Tetragonal CsTa2As2 from first principles

CsTa2As2 was modelled from CsNb2As2 (I4/mmm; itself made from CsFe2As2 by substitution) by replacing Nb by Ta.

VASP relaxed the cell in PBEsol, with PBE PAW potentials (As, Cs_sv, Ta_pv), a 450 eV cutoff, Gaussian smearing of 0.1 eV. A copy was also relaxed with the machine-learned potential PET-OMat-S.

Computing times, on virtual CPUs of a shared server
Method | k-points | One run
PBEsol (VASP) | 9×9×9 | not given
r2SCAN (GPAW) | 9×9×9 | 23 min on 2 CPUs
PET-OMat-S | n/a | under 1 s on 1 CPU
One run is the wall time to compute the 5-atom cell from scratch, at fixed geometry with those k-points, plus any analysis of its bands, orbitals and charges, which differs between methods.

The density of states is a broadened average over interpolated bands, and can be 20% or more from the value at the Fermi level itself.

Method | Formation energy (eV/atom) | Volume per atom (Å³) | Density of states at E_F (states/eV per atom)
PBEsol | −0.299 | 25.67 | 0.72
PET-OMat-S | −0.296 | 27.73 | n/a

It has no band gap in PBEsol, and the states at the Fermi level are mainly Ta d.

At 0 K, PET-OMat-S finds it unstable against strain.

The crystal is tetragonal, I4/mmm (No. 139), with a = 4.079 Å, c = 15.434 Å. Its sites are As 4e (0, 0, 0.3563); Ta 4d (0, 1/2, 1/4); Cs 2a (0, 0, 0).